Magnetic moments of HoNi4As2 (P42/mnm)

The starting structure is Materials Project mp-1103507.

VASP relaxed the atoms and the lattice in PBE, with PBE PAW potentials (Ni_pv, As, Ho_3), a 520 eV cutoff, Gaussian smearing of 0.1 eV and 4×4×7 k-points along the computed cell's own vectors. The spins are collinear and spin–orbit coupling is left out, so no moment has an orbital part. An atom's moment is the part within a sphere round it, so the atoms' moments needn't add up to the cell's.

Computing times, on virtual CPUs of a shared Intel Xeon server
Method | k-points | Work | Runs | Total CPU time
PBE (VASP) | 4×4×7 | 1 cell of 14 atoms, relaxed | 5 | 5 h
A total includes any relaxation, mostly from another method's geometry, and further runs for band edges, spin states, other properties or references, whose cells and meshes can differ.

The 4f electrons of Ho are frozen in the core, as in Ho³⁺, so no computed moment includes theirs. By Hund's rules the free ion has 10 μB, from spin and orbit together, and a crystal's field can lower that. The PBE formation energy is against the pure elements, each relaxed by the same method, and has no fitted corrections. In a test on known compounds, such values lay typically 0.05 eV per atom from measured enthalpies, and over 0.18 in one case of ten. It doesn't show whether the crystal is stable against other compounds.

The crystal is tetragonal, P42/mnm (No. 136), with a = 7.215 Å, c = 3.778 Å. These and the sites are of the conventional cell, and the computed one has 14 atoms.

Element | Site | Position | Spin moment in PBE, without the 4f electrons of Ho (μB)
Ni | 8i | 0.0887, 0.3460, 0 | 0.00
As | 4g | 0.2181, 0.7819, 0 | 0.00
Ho | 2b | 0, 0, 1/2 | 0.00

Property | Method and value
Net spin moment of the 14-atom cell, without the 4f electrons of Ho | PBE gives 0.00 μB
Formation energy | PBE gives −0.627 eV/atom
Volume | PBE gives 14.05 Å³ per atom

In PBE the state given has no atom with a moment of 0.1 μB or more, and no gap or one of under 0.1 eV. Its spins started with sizes of 1.5 μB on Ni. The crystal was first relaxed from a start with parallel spins, and two other patterns of signs were then tried at that geometry. Both ended with much the same moments as the first. An order that wasn't tried may lie lower. The relaxation kept the symmetry of the atoms and their starting spins. Any distortions of under 0.02 Å were then averaged out.